Relaxed structures: RuNiCuAl

In RuNiCuAl, every Ru atom was replaced by Co, Mo or Ir. Each began in the structure of RuNiCuAl, and the atoms and the lattice relaxed within its symmetry.

RuNiCuAl (P4mm), unstable to distortion according to a learned potential, relaxed in PBEsol (GPAW) (doubtful):
{"group": "P4mm", "cell": {"a": 2.732, "c": 6.534}, "sites": [["Al", "1a", 0, 0, 0.49], ["Cu", "1b", 0.5, 0.5, 0.7398], ["Ni", "1b", 0.5, 0.5, 0.2618], ["Ru", "1a", 0, 0, 0.0084]]}

CoNiCuAl (P4mm), spin-polarized, unstable to distortion according to a learned potential, relaxed in PBEsol (GPAW):
{"group": "P4mm", "cell": {"a": 2.856, "c": 5.638}, "sites": [["Al", "1a", 0, 0, 0.4903], ["Co", "1a", 0, 0, 0.0068], ["Cu", "1b", 0.5, 0.5, 0.7573], ["Ni", "1b", 0.5, 0.5, 0.2456]]}

IrNiCuAl (P4mm), unstable to distortion according to a learned potential, relaxed in PBEsol (GPAW) (doubtful):
{"group": "P4mm", "cell": {"a": 2.92, "c": 5.759}, "sites": [["Al", "1a", 0, 0, 0.4914], ["Cu", "1b", 0.5, 0.5, 0.7361], ["Ir", "1a", 0, 0, 0.0041], ["Ni", "1b", 0.5, 0.5, 0.2684]]}

CoNiCuAl (P4mm), held on the lattice of RuNiCuAl, spin-polarized, relaxed in PBEsol (GPAW) (doubtful):
{"group": "P4mm", "cell": {"a": 2.726, "c": 6.566}, "sites": [["Al", "1a", 0, 0, 0.4867], ["Co", "1a", 0, 0, 0.0105], ["Cu", "1b", 0.5, 0.5, 0.7569], ["Ni", "1b", 0.5, 0.5, 0.246]]}
